Relaxed structures: Ir3NiSi2

In Ir3NiSi2, every Ir atom was replaced by Ru or Pd. Each began in the structure of Ir3NiSi2, and the atoms and the lattice relaxed within its symmetry.

Ir3NiSi2 (P-4m2), relaxed in LDA (Quantum ESPRESSO):
{"group": "P-4m2", "cell": {"a": 3.877, "c": 5.509}, "sites": [["Ir", "1b", 0.5, 0.5, 0], ["Ir", "1c", 0.5, 0.5, 0.5], ["Ir", "1d", 0, 0, 0.5], ["Ni", "1a", 0, 0, 0], ["Si", "2g", 0, 0.5, 0.2462]]}

Ir3NiSi2 (P-4m2), relaxed in r2SCAN+rVV10 (VASP):
{"group": "P-4m2", "cell": {"a": 3.913, "c": 5.552}, "sites": [["Ir", "1b", 0.5, 0.5, 0], ["Ir", "1c", 0.5, 0.5, 0.5], ["Ir", "1d", 0, 0, 0.5], ["Ni", "1a", 0, 0, 0], ["Si", "2g", 0, 0.5, 0.2479]]}

Ir3NiSi2 (P-4m2), relaxed in SCAN+rVV10 (VASP):
{"group": "P-4m2", "cell": {"a": 3.87, "c": 5.512}, "sites": [["Ir", "1b", 0.5, 0.5, 0], ["Ir", "1c", 0.5, 0.5, 0.5], ["Ir", "1d", 0, 0, 0.5], ["Ni", "1a", 0, 0, 0], ["Si", "2g", 0, 0.5, 0.247]]}

Ru3NiSi2 (P-4m2), relaxed in PBEsol (our DFT code):
{"group": "P-4m2", "cell": {"a": 3.87, "c": 5.557}, "sites": [["Ni", "1a", 0, 0, 0], ["Ru", "1b", 0.5, 0.5, 0], ["Ru", "1c", 0.5, 0.5, 0.5], ["Ru", "1d", 0, 0, 0.5], ["Si", "2g", 0, 0.5, 0.2431]]}

Ru3NiSi2 (P-4m2), relaxed in LDA (Quantum ESPRESSO):
{"group": "P-4m2", "cell": {"a": 3.841, "c": 5.52}, "sites": [["Ni", "1a", 0, 0, 0], ["Ru", "1b", 0.5, 0.5, 0], ["Ru", "1c", 0.5, 0.5, 0.5], ["Ru", "1d", 0, 0, 0.5], ["Si", "2g", 0, 0.5, 0.2424]]}

Ru3NiSi2 (P-4m2), relaxed in r2SCAN+rVV10 (VASP):
{"group": "P-4m2", "cell": {"a": 3.875, "c": 5.574}, "sites": [["Ni", "1a", 0, 0, 0], ["Ru", "1b", 0.5, 0.5, 0], ["Ru", "1c", 0.5, 0.5, 0.5], ["Ru", "1d", 0, 0, 0.5], ["Si", "2g", 0, 0.5, 0.2438]]}

Ru3NiSi2 (P-4m2), relaxed in SCAN+rVV10 (VASP):
{"group": "P-4m2", "cell": {"a": 3.857, "c": 5.546}, "sites": [["Ni", "1a", 0, 0, 0], ["Ru", "1b", 0.5, 0.5, 0], ["Ru", "1c", 0.5, 0.5, 0.5], ["Ru", "1d", 0, 0, 0.5], ["Si", "2g", 0, 0.5, 0.2435]]}

Ru3NiSi2 (P-4m2), relaxed in HSE06 (our DFT code):
{"group": "P-4m2", "cell": {"a": 3.865, "c": 5.551}, "sites": [["Ni", "1a", 0, 0, 0], ["Ru", "1b", 0.5, 0.5, 0], ["Ru", "1c", 0.5, 0.5, 0.5], ["Ru", "1d", 0, 0, 0.5], ["Si", "2g", 0, 0.5, 0.2483]]}

Pd3NiSi2 (P-4m2), relaxed in PBEsol (our DFT code):
{"group": "P-4m2", "cell": {"a": 3.973, "c": 5.466}, "sites": [["Ni", "1a", 0, 0, 0], ["Pd", "1b", 0.5, 0.5, 0], ["Pd", "1c", 0.5, 0.5, 0.5], ["Pd", "1d", 0, 0, 0.5], ["Si", "2g", 0, 0.5, 0.2375]]}

Pd3NiSi2 (P-4m2), relaxed in LDA (Quantum ESPRESSO):
{"group": "P-4m2", "cell": {"a": 3.936, "c": 5.441}, "sites": [["Ni", "1a", 0, 0, 0], ["Pd", "1b", 0.5, 0.5, 0], ["Pd", "1c", 0.5, 0.5, 0.5], ["Pd", "1d", 0, 0, 0.5], ["Si", "2g", 0, 0.5, 0.2372]]}

Pd3NiSi2 (P-4m2), relaxed in r2SCAN+rVV10 (VASP):
{"group": "P-4m2", "cell": {"a": 3.987, "c": 5.476}, "sites": [["Ni", "1a", 0, 0, 0], ["Pd", "1b", 0.5, 0.5, 0], ["Pd", "1c", 0.5, 0.5, 0.5], ["Pd", "1d", 0, 0, 0.5], ["Si", "2g", 0, 0.5, 0.2369]]}

Pd3NiSi2 (P-4m2), relaxed in SCAN+rVV10 (VASP):
{"group": "P-4m2", "cell": {"a": 3.954, "c": 5.455}, "sites": [["Ni", "1a", 0, 0, 0], ["Pd", "1b", 0.5, 0.5, 0], ["Pd", "1c", 0.5, 0.5, 0.5], ["Pd", "1d", 0, 0, 0.5], ["Si", "2g", 0, 0.5, 0.2376]]}

Pd3NiSi2 (P-4m2), relaxed in HSE06 (our DFT code):
{"group": "P-4m2", "cell": {"a": 3.978, "c": 5.488}, "sites": [["Ni", "1a", 0, 0, 0], ["Pd", "1b", 0.5, 0.5, 0], ["Pd", "1c", 0.5, 0.5, 0.5], ["Pd", "1d", 0, 0, 0.5], ["Si", "2g", 0, 0.5, 0.2368]]}
